W3Au5 (Im-3m)

W3Au5 was modelled from W (Im-3m) by replacing 62.5% of the W by Au in an ordered pattern.

The geometry is from PBE (420 eV cutoff) under symmetry constraints. Values from the machine-learned potential PET-OMat-S and r2SCAN follow a separate relaxation.

Computing times, on virtual CPUs of a shared Intel Xeon (Granite Rapids) server
Method | k-points | One run
PBE | 9×9×9 | 56 s on 1 CPU
r2SCAN | 9×9×9 | 26 s on 1 CPU
PET-OMat-S | n/a | under 1 s on 1 CPU
One run is the wall time to compute the 8-atom cell from scratch, at fixed geometry with those k-points, plus any analysis of its bands, orbitals and charges, which differs between methods.

A machine-learned potential finds that this structure, once disturbed, distorts and gains at least 289 meV per atom. The density of states is a broadened average over interpolated bands, and can be 20% or more from the value at the Fermi level itself.

The crystal is cubic (Im-3m). Its primitive cell in JSON:
{"lattice_angstrom": [[-3.251, 3.251, 3.251], [3.251, -3.251, 3.251], [3.251, 3.251, -3.251]], "species": ["Au", "Au", "Au", "Au", "Au", "W", "W", "W"], "fractional": [[0.0, 0.0, 0.0], [0.0, 0.0, 0.5], [0.0, 0.5, 0.0], [0.5, 0.0, 0.0], [0.5, 0.5, 0.5], [0.0, 0.5, 0.5], [0.5, 0.0, 0.5], [0.5, 0.5, 0.0]]}

At 0 K, PBE finds it unstable against strain. In PBE it is unstable against its elements.

Property | Method and value
Formation energy (eV/atom) | PBE gives 0.727, PET-OMat-S gives 0.694, r2SCAN gives 0.805
Volume per atom (Å³) | PBE gives 17.18, PET-OMat-S gives 17.16, r2SCAN gives 16.82
Density of states within 0.4 eV of E_F (states/eV per atom) | PBE gives 1.08, r2SCAN gives 0.94

It has no band gap in PBE, and the states at the Fermi level are mainly W d.